Crystal record: Sn2TaSe4Te2 (C2/m)

This crystal was derived from Hf2TaSe4Te2 (C2/m; itself made from HfSe2 by substitution) by replacing Hf by Sn.

Method
The DFT code relaxed the cell in rVV10, with the DFT code's soft PAW datasets, plane waves to 420 eV, Gaussian smearing of 0.1 eV. A copy was also relaxed with the hybrid HSE06+D3(BJ) and r2SCAN+D3(BJ).

Computing times, on virtual CPUs of a shared AMD EPYC server
Method | k-points | One run
rVV10 | 9×9×4 | 1.9 min on 1 CPU
r2SCAN+D3(BJ) | 9×9×4 | 73 s on 2 CPUs
HISS | 9×9×4 | 58 s on 16 CPUs
HSE06+D3(BJ) | 9×9×4 | 66 s on 12 CPUs
One run is the wall time to compute the 9-atom cell from scratch, at fixed geometry with those k-points, plus any analysis of its bands, orbitals and charges, which differs between methods.

HSE06+D3(BJ): In tests on layered crystals, this functional made a layer's own lattice about 1% too small, and put the layers about 3% too close. HSE06+D3(BJ) tends to make a metal's bands too wide and its moments too large, so a GGA is often nearer to measurement. The density of states is a broadened average over interpolated bands, and can be 20% or more from the value at the Fermi level itself. The geometry comes from the rVV10 functional, which tends to make lattice constants too large, by up to about 3%.

Properties
Formation energy (eV/atom): rVV10 gives −0.320, HSE06+D3(BJ) gives −0.414, r2SCAN+D3(BJ) gives −0.431
Volume per atom (Å³): rVV10 gives 28.34, HSE06+D3(BJ) gives 25.51, r2SCAN+D3(BJ) gives 27.65
Bulk modulus (GPa): r2SCAN+D3(BJ) gives 29
Density of states at E_F (states/eV per atom): rVV10 gives 0.50, HSE06+D3(BJ) gives 0.20, r2SCAN+D3(BJ) gives 0.31

It has no band gap in rVV10, and the states at the Fermi level are mainly Se p, Te p and Ta d. It has none in HISS or HSE06+D3(BJ) either.

Stability
At 0 K, rVV10 finds it unstable, with imaginary vibration at the zone centre (down to 77i cm⁻¹).

Structure
The crystal is monoclinic (C2/m). Its primitive cell in extended XYZ format, in Å:
9
Lattice="0 -3.8196 0 -7.0094 1.9098 -0.4292 2.134 0 -9.3948" pbc="T T T"
Se -5.132 0 -6.767
Se -3.132 -1.91 -9.296
Se -1.743 0 -0.528
Se 0.257 -1.91 -3.057
Te -3.398 -1.91 -3.908
Te -1.477 0 -5.916
Sn -4.376 0 -1.656
Sn -0.499 -1.91 -8.168
Ta 1.067 0 -4.697